Crystal record: Ca8Mg3Zn3 (Amm2)

This crystal was built from Ca4Mg3 (I4/mmm) by replacing 50% of the Mg by Zn in an ordered pattern.

VASP relaxed the cell in r2SCAN, with PBE PAW potentials (Mg, Ca_sv, Zn), a 450 eV cutoff, Gaussian smearing of 0.1 eV. That geometry also served for GAM (VASP). A copy was also relaxed with PBEsol (VASP) and the machine-learned potential MACE-MPA-0.

Computing times, on virtual CPUs of a shared AMD EPYC server
Method | k-points | One run
r2SCAN (VASP) | 6×6×6 | not given
r2SCAN (GPAW) | 6×6×6 | 2.9 h on 8 CPUs
PBEsol (VASP) | 6×6×6 | not given
GAM (VASP) | 6×6×6 | not given
MACE-MPA-0 | n/a | under 1 s on 1 CPU
One run is the wall time to compute the 14-atom cell from scratch, at fixed geometry with those k-points, plus any analysis of its bands, orbitals and charges, which differs between methods.

GAM is a nonseparable gradient functional of the Minnesota family, made for molecules, including those with transition metals. The density of states is a broadened average over interpolated bands, and can be 20% or more from the value at the Fermi level itself.

Property | Method and value
Formation energy (eV/atom) | r2SCAN gives −0.097, PBEsol gives −0.092, MACE-MPA-0 gives −0.108
Volume per atom (Å³) | r2SCAN gives 30.21, PBEsol gives 29.08, MACE-MPA-0 gives 30.35
Density of states within 0.4 eV of E_F (states/eV per atom) | r2SCAN gives 0.69, PBEsol gives 0.75, GAM gives 0.76

It has no band gap in r2SCAN, and the states at the Fermi level are mainly Ca d and Zn p.

At 0 K, MACE-MPA-0 finds a vibration that is very soft or unstable. Its r2SCAN energy of mixing from Ca4Mg3 and Ca4Zn3 in the I4/mmm structure is −9 meV/atom.

The crystal is orthorhombic (Amm2). Its primitive cell in POSCAR format:
Ca8Mg3Zn3
1.0
-3.7141 3.7141 0
-3.7132 -3.7132 0
-1.8566 -1.8566 15.3365
Zn Mg Ca
3 3 8
Direct
0 0.0011 0.9977
0.5 0.5002 0.9995
0 0.7224 0.5553
0.5 0.2255 0.549
0.5 0.7715 0.4569
0 0.2715 0.457
0 0.8432 0.3137
0.5 0.3456 0.3088
0.5 0.658 0.684
0 0.1579 0.6843
0 0.5581 0.8838
0.5 0.059 0.8821
0.5 0.9432 0.1137
0 0.4428 0.1144